Computed properties of Ga3AlAs2Sb2 (Cmm2)

The starting structure is that of GaAs (F-43m), with 1/4 of the Ga replaced by Al and 1/2 of the As replaced by Sb in one ordered arrangement.

Our DFT code relaxed the cell in r2SCAN, with our DFT code's soft PAW datasets, plane waves to 500 eV, Gaussian smearing of 0.1 eV. That geometry also served for the hybrid HSE06 (VASP).

Computing times, on virtual CPUs of a shared AMD EPYC server
Method | k-points | One run
r2SCAN (our DFT code) | 7×7×7 | 3.1 min on 1 CPU
LAK (VASP) | 7×7×7 | not given
TASK (VASP) | 7×7×7 | not given
HISS (our DFT code) | 4×4×4 | 1.8 min on 2 CPUs
HSE06 (VASP) | 6×6×6 | not given
One run is the wall time to compute the 8-atom cell from scratch, at fixed geometry with those k-points, plus any analysis of its bands, orbitals and charges, which differs between methods. HSE06 (VASP) takes its exact exchange from every second k-point along each axis.

Spin-orbit coupling is left out of the properties listed below, though the crystal holds Sb. For the thermal conductivity, force constants were fitted to randomly displaced supercells, with k-meshes of their own, for the phonons' Boltzmann equation with three-phonon, four-phonon and isotope scattering. The crystal is perfect, ordered and at its 0 K volume, and conduction and scattering by electrons are left out. With r2SCAN or PBEsol, half of about 90 measured crystals came within a fifth and nine in ten within a factor of 2, not counting the softest and most anharmonic, for which no value is given. Where a gap was too narrow for Born charges, long-range dipole forces are left out, which in tests changed a value by up to about 10%. A random alloy can conduct several times less than an ordered one, and tens of times less if its masses differ widely. A learned potential lacks long-range dipole forces, and is typically 10 to 25% from DFT.

The crystal is orthorhombic (Cmm2). Its primitive cell in POSCAR format:
Ga3AlAs2Sb2
1.0
4.1779 -4.1776 0
4.1779 4.1776 0
0 0 5.917
Al Ga As Sb
1 3 2 2
Direct
0 0 0.522
0 0.5 0.9828
0.5 0 0.9828
0.5 0.5 0.5141
0.2511 0.2511 0.7496
0.7489 0.7489 0.7496
0.2488 0.7512 0.2495
0.7512 0.2488 0.2495

Property | r2SCAN | HSE06
Band gap (eV) | 0.46 | 0.81
Formation energy (eV/atom) | −0.335 | n/a
Volume per atom (Å³) | 25.82 | n/a
Mean lattice thermal conductivity at 300 K (W/(m K)) | 25.7 | n/a

In r2SCAN the valence edge is mainly Sb p and As p; the conduction edge is mainly Ga s and As s. VdW-DF-cx in the program VASP disagrees on the band gap, giving 0.06 eV. PBEsol in our DFT code disagrees on the band gap, giving 0.08 eV. r2SCAN+rVV10 in our DFT code has no result, as its electronic state failed the program's own checks.

At 0 K, r2SCAN finds no imaginary vibration at the zone centre.